Relaxed structures: Sc2Fe2CSn2

In Sc2Fe2CSn2, the spins of the Fe atoms were started parallel, alternating in sign from one plane of Fe to the next, or absent. Indices refer to the conventional cell of the ordered crystal (C2/m). The atoms, the lattice and the sizes of the moments relaxed in each state.

Sc2Fe2CSn2 (C2/m), spins ferromagnetic, relaxed in PBEsol (GPAW):
{"group": "C2/m", "cell": {"a": 10.833, "b": 3.366, "c": 7.158, "beta": 120.29}, "sites": [["C", "2a", 0, 0, 0], ["Fe", "4i", 0.1809, 0, 0.0434], ["Sc", "4i", 0.0381, 0.5, 0.2404], ["Sn", "4i", 0.1616, 0, 0.6568]]}

Sc2Fe2CSn2 (C2/m), spins alternating (010) planes, relaxed in r2SCAN (VASP):
{"group": "C2/m", "cell": {"a": 11.413, "b": 3.397, "c": 7.433, "beta": 122.51}, "sites": [["C", "2a", 0, 0, 0], ["Fe", "4i", 0.1813, 0, 0.0498], ["Sc", "4i", 0.0424, 0.5, 0.237], ["Sn", "4i", 0.1524, 0, 0.6552]]}

Sc2Fe2CSn2 (C2/m), spins alternating (010) planes, relaxed in PBEsol (GPAW):
{"group": "C2/m", "cell": {"a": 10.84, "b": 3.372, "c": 7.165, "beta": 120.56}, "sites": [["C", "2a", 0, 0, 0], ["Fe", "4i", 0.1799, 0, 0.0428], ["Sc", "4i", 0.0377, 0.5, 0.241], ["Sn", "4i", 0.162, 0, 0.6579]]}

Sc2Fe2CSn2 (C2/m), no spin, relaxed in r2SCAN (VASP):
{"group": "C2/m", "cell": {"a": 10.801, "b": 3.614, "c": 7.092, "beta": 122.62}, "sites": [["C", "2a", 0, 0, 0], ["Fe", "4i", 0.1791, 0, 0.0482], ["Sc", "4i", 0.0341, 0.5, 0.2428], ["Sn", "4i", 0.1636, 0, 0.6707]]}

Sc2Fe2CSn2 (C2/m), no spin, relaxed in PBEsol (GPAW):
{"group": "C2/m", "cell": {"a": 10.685, "b": 3.447, "c": 7.1, "beta": 120.78}, "sites": [["C", "2a", 0, 0, 0], ["Fe", "4i", 0.1817, 0, 0.0428], ["Sc", "4i", 0.0327, 0.5, 0.2391], ["Sn", "4i", 0.1645, 0, 0.6591]]}
